Relaxed structures: SrPbRu2O6

In SrPbRu2O6, every Ru atom was replaced by Ti, Sn, Ta or Ir. Each began in the structure of SrPbRu2O6, and the atoms and the lattice relaxed within its symmetry.

SrPbSn2O6 (Pmn21), held on the lattice of SrPbRu2O6, relaxed in PBE:
{"group": "Pmn2_1", "cell": {"a": 7.924, "b": 5.608, "c": 5.638}, "sites": [["O", "2a", 0, 0.2487, 0.0779], ["O", "2a", 0, 0.7359, 0.4303], ["O", "4b", 0.2097, 0.0385, 0.7115], ["O", "4b", 0.2135, 0.5328, 0.7833], ["Pb", "2a", 0, 0.7669, 0.9953], ["Sn", "4b", 0.2492, 0.2466, 0.0003], ["Sr", "2a", 0, 0.2828, 0.5064]]}
